Relaxed structures: PdAu2In4

In PdAu2In4, every In atom was replaced by Al or Sn. Each began in the structure of PdAu2In4, and the atoms and the lattice relaxed within its symmetry.

PdAu2In4 (R-3m), relaxed in PBEsol (our DFT code):
{"group": "R-3m", "cell": {"a": 4.308, "c": 28.616}, "sites": [["Au", "6c", 0, 0, 0.0951], ["In", "6c", 0, 0, 0.1981], ["In", "6c", 0, 0, 0.3766], ["Pd", "3a", 0, 0, 0]]}

PdAu2In4 (R-3m), relaxed in N12 (VASP):
{"group": "R-3m", "cell": {"a": 4.352, "c": 28.614}, "sites": [["Au", "6c", 0, 0, 0.0954], ["In", "6c", 0, 0, 0.1986], ["In", "6c", 0, 0, 0.3762], ["Pd", "3a", 0, 0, 0]]}

PdAu2In4 (R-3m), relaxed in vdW-DF-C09 (SIESTA):
{"group": "R-3m", "cell": {"a": 4.326, "c": 28.757}, "sites": [["Au", "6c", 0, 0, 0.0948], ["In", "6c", 0, 0, 0.198], ["In", "6c", 0, 0, 0.3768], ["Pd", "3a", 0, 0, 0]]}

PdAu2Al4 (R-3m), unstable to distortion according to a learned potential, relaxed in PBEsol (our DFT code):
{"group": "R-3m", "cell": {"a": 3.971, "c": 27.231}, "sites": [["Al", "6c", 0, 0, 0.196], ["Al", "6c", 0, 0, 0.3779], ["Au", "6c", 0, 0, 0.0989], ["Pd", "3a", 0, 0, 0]]}

PdAu2Al4 (R-3m), unstable to distortion according to a learned potential, relaxed in N12 (VASP):
{"group": "R-3m", "cell": {"a": 3.938, "c": 27.32}, "sites": [["Al", "6c", 0, 0, 0.1952], ["Al", "6c", 0, 0, 0.378], ["Au", "6c", 0, 0, 0.0987], ["Pd", "3a", 0, 0, 0]]}

PdAu2Al4 (R-3m), unstable to distortion according to a learned potential, relaxed in vdW-DF-C09 (SIESTA):
{"group": "R-3m", "cell": {"a": 4.001, "c": 27.41}, "sites": [["Al", "6c", 0, 0, 0.1961], ["Al", "6c", 0, 0, 0.3785], ["Au", "6c", 0, 0, 0.0987], ["Pd", "3a", 0, 0, 0]]}

PdAu2Sn4 (R-3m), relaxed in N12 (VASP):
{"group": "R-3m", "cell": {"a": 4.433, "c": 28.178}, "sites": [["Au", "6c", 0, 0, 0.0972], ["Pd", "3a", 0, 0, 0], ["Sn", "6c", 0, 0, 0.201], ["Sn", "6c", 0, 0, 0.3738]]}

PdAu2Sn4 (R-3m), relaxed in vdW-DF-C09 (SIESTA):
{"group": "R-3m", "cell": {"a": 4.446, "c": 28.267}, "sites": [["Au", "6c", 0, 0, 0.0964], ["Pd", "3a", 0, 0, 0], ["Sn", "6c", 0, 0, 0.2008], ["Sn", "6c", 0, 0, 0.3744]]}

PdAu2Sn4 (R-3m), held on the lattice of PdAu2In4, relaxed in r2SCAN (our DFT code):
{"group": "R-3m", "cell": {"a": 4.337, "c": 28.81}, "sites": [["Au", "6c", 0, 0, 0.096], ["Pd", "3a", 0, 0, 0], ["Sn", "6c", 0, 0, 0.1997], ["Sn", "6c", 0, 0, 0.3747]]}

PdAu2Sn4 (R-3m), held on the lattice of PdAu2In4, relaxed in PBEsol (our DFT code):
{"group": "R-3m", "cell": {"a": 4.308, "c": 28.616}, "sites": [["Au", "6c", 0, 0, 0.0958], ["Pd", "3a", 0, 0, 0], ["Sn", "6c", 0, 0, 0.1999], ["Sn", "6c", 0, 0, 0.3749]]}

PdAu2Sn4 (R-3m), held on the lattice of PdAu2In4, relaxed in N12 (VASP):
{"group": "R-3m", "cell": {"a": 4.353, "c": 28.596}, "sites": [["Au", "6c", 0, 0, 0.0961], ["Pd", "3a", 0, 0, 0], ["Sn", "6c", 0, 0, 0.2001], ["Sn", "6c", 0, 0, 0.3744]]}

PdAu2Sn4 (R-3m), held on the lattice of PdAu2In4, relaxed in vdW-DF-C09 (SIESTA):
{"group": "R-3m", "cell": {"a": 4.326, "c": 28.752}, "sites": [["Au", "6c", 0, 0, 0.0951], ["Pd", "3a", 0, 0, 0], ["Sn", "6c", 0, 0, 0.1996], ["Sn", "6c", 0, 0, 0.3751]]}
